Relaxed structures: PbSb2O6

A uniaxial stress strained PbSb2O6 along [1-100]. Positive strain is tensile. The atoms and the rest of the lattice relaxed, so that the only stress is the imposed one.

PbSb2O6 (P-31m), relaxed in r2SCAN (VASP):
{"group": "P-31m", "cell": {"a": 5.315, "c": 5.363}, "sites": [["O", "6k", 0, 0.3783, 0.2941], ["Pb", "1a", 0, 0, 0], ["Sb", "2d", "1/3", "2/3", 0.5]]}

PbSb2O6 (P-31m), relaxed in LDA (SIESTA):
{"group": "P-31m", "cell": {"a": 5.373, "c": 5.26}, "sites": [["O", "6k", 0, 0.3808, 0.2841], ["Pb", "1a", 0, 0, 0], ["Sb", "2d", "1/3", "2/3", 0.5]]}

PbSb2O6 (P-31m), -0.75% uniaxial strain along [1-100], relaxed in PBEsol (VASP):
{"group": "C2/m", "cell": {"a": 5.352, "b": 9.17, "c": 5.379, "beta": 90.22}, "sites": [["O", "4i", 0.1224, 0.5, 0.708], ["O", "8j", 0.1905, 0.1887, 0.7077], ["Pb", "2a", 0, 0, 0], ["Sb", "4h", 0, 0.3328, 0.5]]}

PbSb2O6 (P-31m), -0.75% uniaxial strain along [1-100], relaxed in LDA (SIESTA):
{"group": "C2/m", "cell": {"a": 5.392, "b": 9.237, "c": 5.275, "beta": 90.24}, "sites": [["O", "4i", 0.1201, 0.5, 0.7156], ["O", "8j", 0.1919, 0.1899, 0.7155], ["Pb", "2a", 0, 0, 0], ["Sb", "4h", 0, 0.3327, 0.5]]}

PbSb2O6 (P-31m), +0.75% uniaxial strain along [1-100], relaxed in PBEsol (VASP):
{"group": "C2/m", "cell": {"a": 5.317, "b": 9.309, "c": 5.353, "beta": 90.22}, "sites": [["O", "4i", 0.1209, 0.5, 0.2918], ["O", "8j", 0.1879, 0.1897, 0.2916], ["Pb", "2a", 0, 0, 0], ["Sb", "4h", 0, 0.3339, 0.5]]}

PbSb2O6 (P-31m), +0.75% uniaxial strain along [1-100], relaxed in LDA (SIESTA):
{"group": "C2/m", "cell": {"a": 5.355, "b": 9.377, "c": 5.246, "beta": 90.24}, "sites": [["O", "4i", 0.1184, 0.5, 0.2839], ["O", "8j", 0.1889, 0.1908, 0.2838], ["Pb", "2a", 0, 0, 0], ["Sb", "4h", 0, 0.3339, 0.5]]}

PbSb2O6 (P-31m), +1.5% uniaxial strain along [1-100], relaxed in PBEsol (VASP):
{"group": "C2/m", "cell": {"a": 5.299, "b": 9.378, "c": 5.34, "beta": 90.43}, "sites": [["O", "4i", 0.1201, 0.5, 0.2917], ["O", "8j", 0.1866, 0.1902, 0.2913], ["Pb", "2a", 0, 0, 0], ["Sb", "4h", 0, 0.3344, 0.5]]}

PbSb2O6 (P-31m), +1.5% uniaxial strain along [1-100], relaxed in r2SCAN (VASP):
{"group": "C2/m", "cell": {"a": 5.279, "b": 9.343, "c": 5.337, "beta": 90.45}, "sites": [["O", "4i", 0.1203, 0.5, 0.2939], ["O", "8j", 0.1865, 0.1901, 0.2934], ["Pb", "2a", 0, 0, 0], ["Sb", "4h", 0, 0.3344, 0.5]]}

PbSb2O6 (P-31m), +1.5% uniaxial strain along [1-100], relaxed in LDA (SIESTA):
{"group": "C2/m", "cell": {"a": 5.336, "b": 9.447, "c": 5.232, "beta": 90.48}, "sites": [["O", "4i", 0.1175, 0.5, 0.2836], ["O", "8j", 0.1875, 0.1912, 0.2834], ["Pb", "2a", 0, 0, 0], ["Sb", "4h", 0, 0.3345, 0.5]]}

PbSb2O6 (P-31m), +1.5% uniaxial strain along [1-100], other dimensions held, relaxed in PBEsol (VASP):
{"group": "C2/m", "cell": {"a": 5.334, "b": 9.378, "c": 5.366, "beta": 90.0}, "sites": [["O", "4i", 0.121, 0.5, 0.2928], ["O", "8j", 0.1886, 0.19, 0.2925], ["Pb", "2a", 0, 0, 0], ["Sb", "4h", 0, 0.334, 0.5]]}

PbSb2O6 (P-31m), +1.5% uniaxial strain along [1-100], other dimensions held, relaxed in LDA (SIESTA):
{"group": "C2/m", "cell": {"a": 5.374, "b": 9.447, "c": 5.259, "beta": 90.0}, "sites": [["O", "4i", 0.1186, 0.5, 0.2848], ["O", "8j", 0.1895, 0.1909, 0.2848], ["Pb", "2a", 0, 0, 0], ["Sb", "4h", 0, 0.334, 0.5]]}
